Relaxed structures: MgB7

In MgB7, one Mg atom in 4 (12-fold site) was replaced by Sc, Y or Ba. All runs used one cell of 32 atoms, in which the atoms and the lattice relaxed.

MgB7 (Imma), relaxed in r2SCAN+D3(BJ)+SOC:
{"group": "Imma", "cell": {"a": 5.937, "b": 10.385, "c": 8.066}, "sites": [["B", "8h", 0, 0.0826, 0.8236], ["B", "8h", 0, 0.1419, 0.6152], ["B", "8h", 0, 0.1663, 0.0244], ["B", "16j", 0.1557, 0.0639, 0.1634], ["B", "16j", 0.2471, 0.0782, 0.9553], ["Mg", "4d", 0.25, 0.25, 0.75], ["Mg", "4e", 0, 0.25, 0.3636]]}

MgB7 (Imma), relaxed in HISS+SOC:
{"group": "Imma", "cell": {"a": 5.919, "b": 10.371, "c": 8.05}, "sites": [["B", "8h", 0, 0.0828, 0.8243], ["B", "8h", 0, 0.1425, 0.6158], ["B", "8h", 0, 0.166, 0.0247], ["B", "16j", 0.1555, 0.0631, 0.163], ["B", "16j", 0.2466, 0.0779, 0.9553], ["Mg", "4d", 0.25, 0.25, 0.75], ["Mg", "4e", 0, 0.25, 0.3659]]}

Sc substituting for Mg (12-fold site) in MgB7 (Imma), 1 in 4, relaxed in r2SCAN:
{"group": "C2/m", "cell": {"a": 10.01, "b": 10.594, "c": 5.974, "beta": 126.11}, "sites": [["B", "8j", 0.0741, 0.17, 0.8233], ["B", "8j", 0.0857, 0.3147, 0.6809], ["B", "8j", 0.0857, 0.3161, 0.9907], ["B", "8j", 0.135, 0.1173, 0.3886], ["B", "8j", 0.2043, 0.1732, 0.1992], ["B", "8j", 0.2068, 0.1737, 0.7111], ["B", "8j", 0.2256, 0.4168, 0.9747], ["Mg", "2c", 0, 0, 0.5], ["Mg", "4i", 0.1166, 0.5, 0.3599], ["Sc", "2a", 0, 0, 0]]}

Sc substituting for Mg (12-fold site) in MgB7 (Imma), 1 in 4, relaxed in PBEsol:
{"group": "C2/m", "cell": {"a": 9.976, "b": 10.542, "c": 5.966, "beta": 126.18}, "sites": [["B", "8j", 0.0736, 0.1693, 0.8228], ["B", "8j", 0.0853, 0.3143, 0.6806], ["B", "8j", 0.0854, 0.3155, 0.9904], ["B", "8j", 0.1364, 0.1151, 0.3898], ["B", "8j", 0.2038, 0.1729, 0.1983], ["B", "8j", 0.2065, 0.1735, 0.7112], ["B", "8j", 0.2257, 0.4166, 0.9747], ["Mg", "2c", 0, 0, 0.5], ["Mg", "4i", 0.1116, 0.5, 0.3564], ["Sc", "2a", 0, 0, 0]]}

Sc substituting for Mg (12-fold site) in MgB7 (Imma), 1 in 4, relaxed in r2SCAN+D3(BJ)+SOC:
{"group": "C2/m", "cell": {"a": 9.971, "b": 10.54, "c": 5.955, "beta": 126.14}, "sites": [["B", "8j", 0.0737, 0.1699, 0.8229], ["B", "8j", 0.0855, 0.3149, 0.6807], ["B", "8j", 0.0855, 0.3163, 0.9905], ["B", "8j", 0.1357, 0.1163, 0.3893], ["B", "8j", 0.2043, 0.173, 0.1994], ["B", "8j", 0.2068, 0.1735, 0.7111], ["B", "8j", 0.2257, 0.4168, 0.9747], ["Mg", "2c", 0, 0, 0.5], ["Mg", "4i", 0.1147, 0.5, 0.3586], ["Sc", "2a", 0, 0, 0]]}

Y substituting for Mg (12-fold site) in MgB7 (Imma), 1 in 4, relaxed in r2SCAN:
{"group": "C2/m", "cell": {"a": 10.04, "b": 10.847, "c": 6.024, "beta": 126.11}, "sites": [["B", "8j", 0.0734, 0.1738, 0.8202], ["B", "8j", 0.0853, 0.3164, 0.989], ["B", "8j", 0.0855, 0.3149, 0.6818], ["B", "8j", 0.1359, 0.1271, 0.3943], ["B", "8j", 0.2051, 0.1753, 0.1996], ["B", "8j", 0.2073, 0.1766, 0.7144], ["B", "8j", 0.2264, 0.4158, 0.9759], ["Mg", "2c", 0, 0, 0.5], ["Mg", "4i", 0.1257, 0.5, 0.3573], ["Y", "2a", 0, 0, 0]]}

Y substituting for Mg (12-fold site) in MgB7 (Imma), 1 in 4, relaxed in PBEsol:
{"group": "C2/m", "cell": {"a": 10.004, "b": 10.795, "c": 6.011, "beta": 126.12}, "sites": [["B", "8j", 0.0732, 0.1734, 0.8202], ["B", "8j", 0.0851, 0.3162, 0.9888], ["B", "8j", 0.0853, 0.3148, 0.6816], ["B", "8j", 0.1366, 0.1262, 0.3948], ["B", "8j", 0.2044, 0.1752, 0.1986], ["B", "8j", 0.2073, 0.1763, 0.7148], ["B", "8j", 0.2269, 0.4159, 0.9761], ["Mg", "2c", 0, 0, 0.5], ["Mg", "4i", 0.1224, 0.5, 0.3593], ["Y", "2a", 0, 0, 0]]}

Y substituting for Mg (12-fold site) in MgB7 (Imma), 1 in 4, relaxed in r2SCAN+D3(BJ)+SOC:
{"group": "C2/m", "cell": {"a": 10.002, "b": 10.793, "c": 6.006, "beta": 126.14}, "sites": [["B", "8j", 0.0731, 0.1737, 0.8198], ["B", "8j", 0.0851, 0.3167, 0.9887], ["B", "8j", 0.0853, 0.3152, 0.6816], ["B", "8j", 0.1365, 0.1264, 0.395], ["B", "8j", 0.2052, 0.1752, 0.1999], ["B", "8j", 0.2074, 0.1763, 0.7145], ["B", "8j", 0.2265, 0.416, 0.9759], ["Mg", "2c", 0, 0, 0.5], ["Mg", "4i", 0.1238, 0.5, 0.357], ["Y", "2a", 0, 0, 0]]}

Ba substituting for Mg (12-fold site) in MgB7 (Imma), 1 in 4, relaxed in r2SCAN:
{"group": "C2/m", "cell": {"a": 10.169, "b": 11.26, "c": 6.119, "beta": 126.37}, "sites": [["B", "8j", 0.073, 0.178, 0.816], ["B", "8j", 0.0857, 0.3129, 0.9884], ["B", "8j", 0.0859, 0.3132, 0.6821], ["B", "8j", 0.1375, 0.1383, 0.4013], ["B", "8j", 0.2066, 0.1795, 0.2012], ["B", "8j", 0.207, 0.1796, 0.7197], ["B", "8j", 0.2259, 0.4119, 0.9767], ["Ba", "2a", 0, 0, 0], ["Mg", "2c", 0, 0, 0.5], ["Mg", "4i", 0.1345, 0.5, 0.3615]]}

Ba substituting for Mg (12-fold site) in MgB7 (Imma), 1 in 4, relaxed in PBEsol:
{"group": "C2/m", "cell": {"a": 10.127, "b": 11.194, "c": 6.096, "beta": 126.46}, "sites": [["B", "8j", 0.073, 0.1779, 0.8172], ["B", "8j", 0.0854, 0.3138, 0.9877], ["B", "8j", 0.0854, 0.3134, 0.6819], ["B", "8j", 0.1377, 0.1391, 0.4001], ["B", "8j", 0.2059, 0.1796, 0.1998], ["B", "8j", 0.2069, 0.179, 0.7204], ["B", "8j", 0.2264, 0.4128, 0.9763], ["Ba", "2a", 0, 0, 0], ["Mg", "2c", 0, 0, 0.5], ["Mg", "4i", 0.1315, 0.5, 0.3632]]}

Ba substituting for Mg (12-fold site) in MgB7 (Imma), 1 in 4, relaxed in r2SCAN+D3(BJ)+SOC:
{"group": "C2/m", "cell": {"a": 10.129, "b": 11.193, "c": 6.1, "beta": 126.4}, "sites": [["B", "8j", 0.0726, 0.178, 0.8156], ["B", "8j", 0.0855, 0.3134, 0.988], ["B", "8j", 0.0856, 0.3137, 0.6819], ["B", "8j", 0.1381, 0.1378, 0.4017], ["B", "8j", 0.2067, 0.1793, 0.2014], ["B", "8j", 0.207, 0.1793, 0.7198], ["B", "8j", 0.2259, 0.4124, 0.9767], ["Ba", "2a", 0, 0, 0], ["Mg", "2c", 0, 0, 0.5], ["Mg", "4i", 0.1326, 0.5, 0.361]]}

Ba substituting for Mg (12-fold site) in MgB7 (Imma), 1 in 4, relaxed in HISS+SOC:
{"group": "C2/m", "cell": {"a": 10.108, "b": 11.203, "c": 6.088, "beta": 126.33}, "sites": [["B", "8j", 0.0738, 0.1773, 0.8165], ["B", "8j", 0.0857, 0.3117, 0.9883], ["B", "8j", 0.0862, 0.3128, 0.6828], ["B", "8j", 0.1375, 0.1378, 0.4019], ["B", "8j", 0.2063, 0.1791, 0.1998], ["B", "8j", 0.2072, 0.1805, 0.7199], ["B", "8j", 0.2266, 0.4113, 0.9783], ["Ba", "2a", 0, 0, 0], ["Mg", "2c", 0, 0, 0.5], ["Mg", "4i", 0.1361, 0.5, 0.3663]]}
